Relaxed structures: Ti2TaC2Si

Biaxial strain was applied to Ti2TaC2Si in the (0001) plane. Positive strain is tensile. The atoms and the rest of the lattice relaxed, so that the only stress is the imposed one.

Ti2TaC2Si (P63mc), +0.75% biaxial strain in the (0001) plane, relaxed in PBE (VASP):
{"group": "P6_3mc", "cell": {"a": 3.116, "c": 17.726}, "sites": [["C", "2b", "1/3", "2/3", 0.0733], ["C", "2b", "1/3", "2/3", 0.4302], ["Si", "2a", 0, 0, 0.2474], ["Ta", "2b", "1/3", "2/3", 0.8618], ["Ti", "2a", 0, 0, 0.0012], ["Ti", "2b", "1/3", "2/3", 0.6361]]}

Ti2TaC2Si (P63mc), +1.5% biaxial strain in the (0001) plane, relaxed in PBE (VASP):
{"group": "P6_3mc", "cell": {"a": 3.139, "c": 17.613}, "sites": [["C", "2b", "1/3", "2/3", 0.0735], ["C", "2b", "1/3", "2/3", 0.4299], ["Si", "2a", 0, 0, 0.2475], ["Ta", "2b", "1/3", "2/3", 0.8619], ["Ti", "2a", 0, 0, 0.0012], ["Ti", "2b", "1/3", "2/3", 0.636]]}

Ti2TaC2Si (P63mc), +2.25% biaxial strain in the (0001) plane, relaxed in PBE (VASP):
{"group": "P6_3mc", "cell": {"a": 3.162, "c": 17.504}, "sites": [["C", "2b", "1/3", "2/3", 0.0736], ["C", "2b", "1/3", "2/3", 0.4296], ["Si", "2a", 0, 0, 0.2477], ["Ta", "2b", "1/3", "2/3", 0.862], ["Ti", "2a", 0, 0, 0.0012], ["Ti", "2b", "1/3", "2/3", 0.636]]}

Ti2TaC2Si (P63mc), +2.25% biaxial strain in the (0001) plane, other dimensions held, relaxed in PBE (VASP):
{"group": "P6_3mc", "cell": {"a": 3.162, "c": 17.84}, "sites": [["C", "2b", "1/3", "2/3", 0.0732], ["C", "2b", "1/3", "2/3", 0.4298], ["Si", "2a", 0, 0, 0.248], ["Ta", "2b", "1/3", "2/3", 0.8627], ["Ti", "2a", 0, 0, 0.0011], ["Ti", "2b", "1/3", "2/3", 0.6352]]}
